HfVO4 (Pc)

This crystal was built from HfTiO4 (Pc; itself made from HfO2 by substitution) by replacing Ti by V.

VASP relaxed the cell in PBEsol, with PBE PAW potentials (O, V_sv, Hf_pv), a 520 eV cutoff, Gaussian smearing of 0.1 eV. That geometry also served for revTPSS (VASP). A copy was also relaxed with the machine-learned potential SevenNet-0.

Computing times, on virtual CPUs of a shared server
Method | k-points | One run
PBEsol (VASP) | 6×6×6 | 3.7 min on 4 CPUs
revTPSS (VASP) | 6×6×6 | 5.9 min on 12 CPUs
SevenNet-0 | n/a | under 1 s on 1 CPU
One run is the wall time to compute the 12-atom cell from scratch, at fixed geometry with those k-points, plus any analysis of its bands, orbitals and charges, which differs between methods.

PBEsol often misses the gap of magnetic compounds like this one. The density of states is a broadened average over interpolated bands, and can be 20% or more from the value at the Fermi level itself. The spins were started parallel, and another order may lie lower.

Formation energy (eV/atom): PBEsol gives −3.013
Spin moment per atom (μB): PBEsol gives 0.17, revTPSS gives 0.17
Volume per atom (Å³): PBEsol gives 10.37, SevenNet-0 gives 11.01
Bulk modulus (GPa): SevenNet-0 gives 189
Density of states within 0.4 eV of E_F (states/eV per atom): PBEsol gives 0.35, revTPSS gives 0.24

It has no band gap in PBEsol, and the states at the Fermi level are mainly V d.

At 0 K, SevenNet-0 finds no imaginary vibration at the zone centre.

The crystal is monoclinic (Pc). Its primitive cell in POSCAR format:
HfVO4
1.0
4.8763 0 0.2835
0 4.8512 0
0.2922 0 5.2784
O V Hf
8 2 2
Direct
0.3802 0.9323 0.3545
0.8647 0.9578 0.1129
0.5143 0.5519 0.709
0.0027 0.4604 0.8596
0.0027 0.5396 0.3596
0.5143 0.4481 0.209
0.3802 0.0677 0.8545
0.8647 0.0422 0.6129
0.7136 0.7735 0.426
0.7136 0.2265 0.926
0.2504 0.7158 0.0378
0.2504 0.2842 0.5378